Relaxed structures: TlIn

In TlIn, one In atom in 16 was replaced by Mg or Pb. All runs used one cell of 32 atoms, in which the atoms and the lattice relaxed.

TlIn (R-3m), relaxed in PBE (VASP):
{"group": "R-3m", "cell": {"a": 3.476, "c": 16.914}, "sites": [["In", "3a", 0, 0, 0], ["Tl", "3b", 0, 0, 0.5]]}

Mg substituting for In in TlIn (R-3m), 1 in 16, relaxed in PBE (VASP):
{"group": "R-3m", "cell": {"a": 13.882, "c": 16.842}, "sites": [["In", "9e", 0, 0.5, 0], ["In", "18f", 0, 0.2469, 0], ["In", "18h", 0.084, 0.168, 0.668], ["Mg", "3a", 0, 0, 0], ["Tl", "3b", 0, 0, 0.5], ["Tl", "9d", 0, 0.5, 0.5], ["Tl", "18g", 0, 0.2514, 0.5], ["Tl", "18h", 0.0824, 0.1648, 0.1643]]}

Pb substituting for In in TlIn (R-3m), 1 in 16, relaxed in PBE (VASP):
{"group": "R-3m", "cell": {"a": 13.878, "c": 17.036}, "sites": [["In", "9e", 0, 0.5, 0], ["In", "18f", 0, 0.2517, 0], ["In", "18h", 0.0831, 0.1663, 0.6664], ["Pb", "3a", 0, 0, 0], ["Tl", "3b", 0, 0, 0.5], ["Tl", "9d", 0, 0.5, 0.5], ["Tl", "18g", 0, 0.2495, 0.5], ["Tl", "18h", 0.0837, 0.1674, 0.1677]]}
